Relaxed structures: Ga3AsSb2

One point defect at a time was put into Ga3AsSb2: Ga vacancy (next to 4 Sb); Ga-on-As antisite; H interstitial. The perfect cell has 24 atoms. Its lattice was held, and the atoms relaxed.

A neutral Ga vacancy (next to 4 Sb) in Ga3AsSb2 (P3m1), 24-atom cell, relaxed in PBEsol (GPAW):
{"group": "P3m1", "cell": {"a": 8.456, "c": 10.354}, "sites": [["As", "1c", "2/3", "1/3", 0.9261], ["As", "3d", 0.1649, 0.3298, 0.9154], ["Ga", "1b", "1/3", "2/3", 0.9862], ["Ga", "1c", "2/3", "1/3", 0.685], ["Ga", "3d", 0.1592, 0.3184, 0.6749], ["Ga", "3d", 0.3302, 0.1651, 0.998], ["Ga", "3d", 0.5059, 0.0118, 0.3269], ["Sb", "1a", 0, 0, 0.55], ["Sb", "1b", "1/3", "2/3", 0.2457], ["Sb", "3d", 0.0012, 0.5006, 0.5859], ["Sb", "3d", 0.2868, 0.1434, 0.2567]]}

A neutral Ga-on-As antisite in Ga3AsSb2 (P3m1), 24-atom cell, relaxed in PBEsol (GPAW):
{"group": "P3m1", "cell": {"a": 8.456, "c": 10.354}, "sites": [["As", "3d", 0.3344, 0.1672, 0.9189], ["Ga", "1a", 0, 0, 0.9854], ["Ga", "1b", "1/3", "2/3", 0.6841], ["Ga", "1b", "1/3", "2/3", 0.9199], ["Ga", "1c", "2/3", "1/3", 0.3412], ["Ga", "3d", 0.005, 0.5025, 0.984], ["Ga", "3d", 0.167, 0.3339, 0.3317], ["Ga", "3d", 0.3304, 0.1652, 0.6813], ["Sb", "1a", 0, 0, 0.2417], ["Sb", "1c", "2/3", "1/3", 0.5942], ["Sb", "3d", 0.1674, 0.3349, 0.5865], ["Sb", "3d", 0.5018, 0.0037, 0.2421]]}

A neutral H interstitial in Ga3AsSb2 (P3m1), 24-atom cell, relaxed in PBEsol (GPAW):
25
Lattice="4.2279 -7.3229 0 -8.4557 0 0 0 0 -10.3537" pbc="T T T"
Ga -0.019 -7.315 -10.254
Ga -4.247 -6.928 -10.338
Ga -6.291 -3.695 -10.263
Ga -2.202 -3.695 -10.263
H -0.019 -1.325 -9.817
As -2.086 -6.058 -9.491
As 2.048 -6.058 -9.491
As -4.247 -2.423 -9.507
As -0.019 -2.9 -9.353
Ga -4.247 -2.422 -7.052
Ga -2.148 -6.1 -7.029
Ga 2.11 -6.1 -7.029
Ga -0.019 -2.526 -6.922
Sb -4.247 -4.852 -6.135
Sb -6.368 -1.225 -6.117
Sb -2.126 -1.225 -6.117
Sb -0.019 -4.959 -6.04
Ga -4.247 -4.819 -3.512
Ga -6.366 -1.196 -3.476
Ga -2.127 -1.196 -3.476
Ga -0.019 -4.9 -3.419
Sb -4.247 -7.256 -2.597
Sb -2.127 -3.639 -2.547
Sb 2.089 -3.639 -2.547
Sb -4.247 -0.013 -2.528
